Relaxed structures: GaSe

One point defect at a time was put into a sheet of GaSe: Ga vacancy; Se-on-Ga antisite; Ga-on-Se antisite. The perfect cell has 36 atoms. Its lattice was held, and the atoms relaxed.

A neutral Se-on-Ga antisite in a sheet of GaSe, 36-atom cell, spin-polarized, relaxed in r2SCAN (VASP):
36
Lattice="11.3024 0 0 -5.6512 9.7882 0 0 0 17.8129" pbc="T T F"
Se 0 2.213 6.488
Se 3.769 2.176 6.536
Se 7.533 2.176 6.536
Se -1.881 5.44 6.533
Se 1.881 5.44 6.533
Se 5.651 5.436 6.536
Se -3.735 8.682 6.488
Se 0 8.697 6.533
Se 3.735 8.682 6.488
Ga 0 0 7.509
Ga 3.771 0.002 7.693
Ga 7.531 0.002 7.693
Ga 1.887 3.265 7.693
Ga 5.651 3.263 7.702
Ga 9.415 3.265 7.693
Ga 0 6.525 7.704
Ga 3.767 6.521 7.693
Ga 7.535 6.521 7.693
Se 0 0 9.964
Ga -1.872 3.275 10.132
Ga 1.872 3.275 10.132
Ga 5.651 3.263 10.14
Ga -3.752 6.529 10.132
Ga 0 6.525 10.144
Ga 3.752 6.529 10.132
Ga -1.879 9.772 10.132
Ga 1.879 9.772 10.132
Se 3.759 2.17 11.273
Se 7.543 2.17 11.273
Se -1.888 5.436 11.287
Se 1.888 5.436 11.287
Se 5.651 5.447 11.273
Se 0 8.705 11.287
Se 0 2.4 11.388
Se -3.573 8.588 11.388
Se 3.573 8.588 11.388
